Relaxed structures: HfZr3O8

Biaxial strain was applied to HfZr3O8 in the (001) plane. Positive strain is tensile. The atoms and the rest of the lattice relaxed, so that the only stress is the imposed one.

HfZr3O8 (P-4m2), -3% biaxial strain in the (001) plane, relaxed in PBE (VASP):
{"group": "P-4m2", "cell": {"a": 3.506, "c": 10.7}, "sites": [["Hf", "1b", 0.5, 0.5, 0], ["O", "2g", 0, 0.5, 0.15], ["O", "2g", 0, 0.5, 0.4011], ["O", "2g", 0, 0.5, 0.652], ["O", "2g", 0, 0.5, 0.903], ["Zr", "1c", 0.5, 0.5, 0.5], ["Zr", "2e", 0, 0, 0.2491]]}

HfZr3O8 (P-4m2), -4.5% biaxial strain in the (001) plane, relaxed in PBE (VASP):
{"group": "P-4m2", "cell": {"a": 3.451, "c": 10.815}, "sites": [["Hf", "1b", 0.5, 0.5, 0], ["O", "2g", 0, 0.5, 0.1498], ["O", "2g", 0, 0.5, 0.4009], ["O", "2g", 0, 0.5, 0.6519], ["O", "2g", 0, 0.5, 0.9028], ["Zr", "1c", 0.5, 0.5, 0.5], ["Zr", "2e", 0, 0, 0.249]]}

HfZr3O8 (P-4m2), -4.5% biaxial strain in the (001) plane, other dimensions held, relaxed in PBE (VASP):
{"group": "P-4m2", "cell": {"a": 3.451, "c": 10.534}, "sites": [["Hf", "1b", 0.5, 0.5, 0], ["O", "2g", 0, 0.5, 0.1457], ["O", "2g", 0, 0.5, 0.3968], ["O", "2g", 0, 0.5, 0.6476], ["O", "2g", 0, 0.5, 0.8986], ["Zr", "1c", 0.5, 0.5, 0.5], ["Zr", "2e", 0, 0, 0.2491]]}
